Relaxed structures: GaN

Superlattices of GaN and AlN were built with (0001) interfaces. Each has n planes of Ga and then n of Al, and n was varied. Each stands free: its atoms and lattice relaxed, so the two kinds of layer share one in-plane lattice. The two pure crystals are given unstrained, in the same structure.

GaN (P63mc), relaxed in PBE+D3 (SIESTA):
{"group": "P6_3mc", "cell": {"a": 3.21, "c": 5.241}, "sites": [["Ga", "2b", "1/3", "2/3", 0.5005], ["N", "2b", "1/3", "2/3", 0.1245]]}

AlGaN2 (P3m1), 1 + 1 superlattice, relaxed in PBEsol (VASP):
{"group": "P3m1", "cell": {"a": 3.146, "c": 5.096}, "sites": [["Al", "1a", 0, 0, 0.5029], ["Ga", "1c", "2/3", "1/3", 0.0007], ["N", "1a", 0, 0, 0.1304], ["N", "1c", "2/3", "1/3", 0.616]]}

AlGaN2 (P3m1), 1 + 1 superlattice, relaxed in PBE+D3 (SIESTA):
{"group": "P3m1", "cell": {"a": 3.161, "c": 5.14}, "sites": [["Al", "1a", 0, 0, 0.5025], ["Ga", "1c", "2/3", "1/3", 0.0001], ["N", "1a", 0, 0, 0.1323], ["N", "1c", "2/3", "1/3", 0.6151]]}

AlGaN2 (P3m1), 2 + 2 superlattice, relaxed in PBEsol (VASP):
{"group": "P3m1", "cell": {"a": 3.147, "c": 10.182}, "sites": [["Al", "1a", 0, 0, 0.2544], ["Al", "1c", "2/3", "1/3", 0.4983], ["Ga", "1a", 0, 0, 0.7477], ["Ga", "1c", "2/3", "1/3", 0.0035], ["N", "1a", 0, 0, 0.068], ["N", "1a", 0, 0, 0.5549], ["N", "1c", "2/3", "1/3", 0.3118], ["N", "1c", "2/3", "1/3", 0.8114]]}

AlGaN2 (P3m1), 3 + 3 superlattice, relaxed in PBEsol (VASP):
{"group": "P3m1", "cell": {"a": 3.147, "c": 15.267}, "sites": [["Al", "1a", 0, 0, 0.1717], ["Al", "1a", 0, 0, 0.4968], ["Al", "1c", "2/3", "1/3", 0.3341], ["Ga", "1a", 0, 0, 0.8339], ["Ga", "1c", "2/3", "1/3", 0.0043], ["Ga", "1c", "2/3", "1/3", 0.6631], ["N", "1a", 0, 0, 0.0473], ["N", "1a", 0, 0, 0.3725], ["N", "1a", 0, 0, 0.7056], ["N", "1c", "2/3", "1/3", 0.2099], ["N", "1c", "2/3", "1/3", 0.5346], ["N", "1c", "2/3", "1/3", 0.8761]]}
